Relaxed structures: Li3InGa

Films of Li3InGa with (11-20) faces were cut to different thicknesses. Each has the bulk's composition, and bare surfaces. The in-plane lattice was held at the bulk's, and all atoms relaxed.

Li3InGa (R3m), relaxed in PBE (GPAW):
{"group": "R3m", "cell": {"a": 4.585, "c": 14.271}, "sites": [["Ga", "3a", 0, 0, 0.7929], ["In", "3a", 0, 0, 0.202], ["Li", "3a", 0, 0, 0.4076], ["Li", "3a", 0, 0, 0.6012], ["Li", "3a", 0, 0, 0.9963]]}

The (11-20) surface of Li3InGa (R3m), 4.6 Å film, relaxed in PBE (GPAW):
10
Lattice="7.1171 0.0029 0 -1.2129 5.307 0 0 0 15.2918" pbc="T T F"
Li 0.19 1.529 6.305
Li 5.615 3.844 6.26
Li 2.972 2.601 6.593
In 1.08 4.925 6.612
Ga 4.903 0.375 6.749
Ga 0.738 3.027 8.543
In 5.245 2.273 8.68
Li -1.193 5.253 8.699
Li 2.663 1.189 9.032
Li 3.142 4.184 8.987

The (11-20) surface of Li3InGa (R3m), 6.9 Å film, relaxed in PBE (GPAW):
15
Lattice="7.1171 0.0029 0 -1.2129 5.307 0 0 0 17.5836" pbc="T T F"
Li 5.543 3.834 6.234
Li 0.247 1.616 6.416
In 1.088 4.76 6.447
Li 2.983 2.569 6.482
Ga 4.865 0.506 6.586
Li 2.637 1.04 8.792
In 5.22 2.223 8.792
Ga 0.799 3.135 8.792
Li 3.208 4.272 8.792
Li 5.918 5.24 8.792
Ga 4.865 0.506 10.998
Li 2.983 2.569 11.101
In 1.088 4.76 11.136
Li 0.247 1.616 11.167
Li 5.543 3.834 11.35

The (11-20) surface of Li3InGa (R3m), 9.2 Å film, relaxed in PBE (GPAW):
20
Lattice="7.1171 0.0029 0 -1.2129 5.307 0 0 0 19.8754" pbc="T T F"
Li 5.575 3.856 6.166
Li 0.221 1.586 6.362
In 1.076 4.845 6.437
Ga 4.877 0.398 6.561
Li 2.99 2.613 6.593
In 5.195 2.179 8.681
Ga 0.807 3.142 8.696
Li 5.918 5.215 8.72
Li 2.593 1.043 8.833
Li 3.221 4.328 8.915
Li 0.269 1.673 10.961
Li 5.545 3.698 11.043
Ga 4.972 0.49 11.179
Li 2.966 2.56 11.156
In 1.03 4.831 11.194
Ga 0.712 3.05 13.314
Li -1.175 5.265 13.282
In 5.241 2.193 13.439
Li 3.173 4.241 13.514
Li 2.623 1.201 13.709

The (11-20) surface of Li3InGa (R3m), 11.5 Å film, relaxed in PBE (GPAW):
25
Lattice="7.1171 0.0029 0 -1.2129 5.307 0 0 0 22.1672" pbc="T T F"
Li 5.537 3.862 6.101
Li 0.213 1.629 6.366
In 1.079 4.778 6.39
Ga 4.84 0.471 6.506
Li 2.983 2.595 6.523
In 5.214 2.172 8.703
Ga 0.812 3.13 8.741
Li -1.183 5.223 8.726
Li 2.627 1.035 8.766
Li 3.226 4.322 8.815
Ga 4.936 0.516 11.084
Li 0.296 1.662 11.084
Li 2.98 2.582 11.084
Li 5.523 3.715 11.084
In 1.041 4.766 11.084
Li 2.627 1.035 13.401
Ga 0.812 3.13 13.426
Li 3.226 4.322 13.352
Li -1.183 5.223 13.442
In 5.214 2.172 13.464
Li 2.983 2.595 15.644
Ga 4.84 0.471 15.661
Li 0.213 1.629 15.801
In 1.079 4.778 15.777
Li 5.537 3.862 16.067
